Relaxed structures: LaAgO2

In LaAgO2, every Ag atom was replaced by Cu or Au. Each began in the structure of LaAgO2, and the atoms and the lattice relaxed within its symmetry.

LaAgO2 (R-3m), relaxed in PBE (GPAW):
{"group": "R-3m", "cell": {"a": 3.844, "c": 18.539}, "sites": [["Ag", "3a", 0, 0, 0], ["La", "3b", 0, 0, 0.5], ["O", "6c", 0, 0, 0.1107]]}

LaCuO2 (R-3m), relaxed in PBE (GPAW):
{"group": "R-3m", "cell": {"a": 3.864, "c": 17.145}, "sites": [["Cu", "3a", 0, 0, 0], ["La", "3b", 0, 0, 0.5], ["O", "6c", 0, 0, 0.1068]]}

LaAuO2 (R-3m), relaxed in PBE (GPAW) (doubtful):
{"group": "R-3m", "cell": {"a": 3.898, "c": 18.109}, "sites": [["Au", "3a", 0, 0, 0], ["La", "3b", 0, 0, 0.5], ["O", "6c", 0, 0, 0.1127]]}

LaAuO2 (R-3m), held on the lattice of LaAgO2, relaxed in PBE (GPAW) (doubtful):
{"group": "R-3m", "cell": {"a": 3.845, "c": 18.534}, "sites": [["Au", "3a", 0, 0, 0], ["La", "3b", 0, 0, 0.5], ["O", "6c", 0, 0, 0.1109]]}
